Relaxed structures: BaSi2

A uniaxial stress strained BaSi2 along [001]. Positive strain is tensile. The atoms and the rest of the lattice relaxed, so that the only stress is the imposed one.

BaSi2 (P4332), relaxed in PBEsol+D3 (GPAW):
{"group": "P4_332", "cell": {"a": 6.642}, "sites": [["Ba", "4a", 0.125, 0.125, 0.125], ["Si", "8c", 0.0814, 0.5814, 0.9186]]}

BaSi2 (P4332), +0.5% uniaxial strain along [001], relaxed in HSE06 (our DFT code):
{"group": "P4_32_12", "cell": {"a": 6.707, "c": 6.75}, "sites": [["Ba", "4a", 0.1248, 0.8752, 0.25], ["Si", "8b", 0.0818, 0.668, 0.7938]]}

BaSi2 (P4332), +0.5% uniaxial strain along [001], relaxed in PBEsol (our DFT code):
{"group": "P4_32_12", "cell": {"a": 6.65, "c": 6.694}, "sites": [["Ba", "4a", 0.1248, 0.8752, 0.25], ["Si", "8b", 0.0817, 0.6682, 0.7943]]}

BaSi2 (P4332), +0.5% uniaxial strain along [001], relaxed in r2SCAN (our DFT code):
{"group": "P4_32_12", "cell": {"a": 6.73, "c": 6.774}, "sites": [["Ba", "4a", 0.1249, 0.8751, 0.25], ["Si", "8b", 0.0825, 0.6674, 0.7932]]}

BaSi2 (P4332), +0.5% uniaxial strain along [001], relaxed in vdW-DF3-opt2 (Quantum ESPRESSO):
{"group": "P4_32_12", "cell": {"a": 6.712, "c": 6.756}, "sites": [["Ba", "4a", 0.1248, 0.8752, 0.25], ["Si", "8b", 0.0816, 0.6683, 0.7943]]}

BaSi2 (P4332), +1% uniaxial strain along [001], relaxed in HSE06 (our DFT code):
{"group": "P4_32_12", "cell": {"a": 6.697, "c": 6.784}, "sites": [["Ba", "4a", 0.1247, 0.8753, 0.25], ["Si", "8b", 0.082, 0.6677, 0.7942]]}

BaSi2 (P4332), +1% uniaxial strain along [001], relaxed in PBEsol (our DFT code):
{"group": "P4_32_12", "cell": {"a": 6.639, "c": 6.727}, "sites": [["Ba", "4a", 0.1245, 0.8755, 0.25], ["Si", "8b", 0.082, 0.6678, 0.7949]]}

BaSi2 (P4332), +1% uniaxial strain along [001], relaxed in r2SCAN (our DFT code):
{"group": "P4_32_12", "cell": {"a": 6.72, "c": 6.807}, "sites": [["Ba", "4a", 0.1247, 0.8753, 0.25], ["Si", "8b", 0.0826, 0.6671, 0.7936]]}

BaSi2 (P4332), +1% uniaxial strain along [001], relaxed in vdW-DF3-opt2 (Quantum ESPRESSO):
{"group": "P4_32_12", "cell": {"a": 6.701, "c": 6.79}, "sites": [["Ba", "4a", 0.1246, 0.8754, 0.25], ["Si", "8b", 0.0818, 0.6678, 0.7949]]}

BaSi2 (P4332), +1.5% uniaxial strain along [001], relaxed in HSE06 (our DFT code):
{"group": "P4_32_12", "cell": {"a": 6.688, "c": 6.817}, "sites": [["Ba", "4a", 0.1245, 0.8755, 0.25], ["Si", "8b", 0.0822, 0.6674, 0.7946]]}

BaSi2 (P4332), +1.5% uniaxial strain along [001], relaxed in PBEsol (our DFT code):
{"group": "P4_32_12", "cell": {"a": 6.629, "c": 6.76}, "sites": [["Ba", "4a", 0.1243, 0.8757, 0.25], ["Si", "8b", 0.0823, 0.6674, 0.7955]]}

BaSi2 (P4332), +1.5% uniaxial strain along [001], relaxed in r2SCAN (our DFT code):
{"group": "P4_32_12", "cell": {"a": 6.711, "c": 6.841}, "sites": [["Ba", "4a", 0.1246, 0.8754, 0.25], ["Si", "8b", 0.0828, 0.6668, 0.7939]]}

BaSi2 (P4332), +1.5% uniaxial strain along [001], relaxed in PBEsol+D3 (GPAW):
{"group": "P4_32_12", "cell": {"a": 6.609, "c": 6.741}, "sites": [["Ba", "4a", 0.1243, 0.8757, 0.25], ["Si", "8b", 0.0823, 0.6673, 0.7957]]}

BaSi2 (P4332), +1.5% uniaxial strain along [001], relaxed in vdW-DF3-opt2 (Quantum ESPRESSO):
{"group": "P4_32_12", "cell": {"a": 6.691, "c": 6.823}, "sites": [["Ba", "4a", 0.1244, 0.8756, 0.25], ["Si", "8b", 0.0821, 0.6674, 0.7955]]}

BaSi2 (P4332), +1.5% uniaxial strain along [001], other dimensions held, relaxed in HSE06 (our DFT code):
{"group": "P4_32_12", "cell": {"a": 6.717, "c": 6.817}, "sites": [["Ba", "4a", 0.1246, 0.8754, 0.25], ["Si", "8b", 0.0821, 0.6676, 0.7942]]}

BaSi2 (P4332), +1.5% uniaxial strain along [001], other dimensions held, relaxed in r2SCAN (our DFT code):
{"group": "P4_32_12", "cell": {"a": 6.74, "c": 6.841}, "sites": [["Ba", "4a", 0.1246, 0.8754, 0.25], ["Si", "8b", 0.0827, 0.667, 0.7936]]}

BaSi2 (P4332), +1.5% uniaxial strain along [001], other dimensions held, relaxed in vdW-DF3-opt2 (Quantum ESPRESSO):
{"group": "P4_32_12", "cell": {"a": 6.723, "c": 6.823}, "sites": [["Ba", "4a", 0.1245, 0.8755, 0.25], ["Si", "8b", 0.0818, 0.6677, 0.795]]}
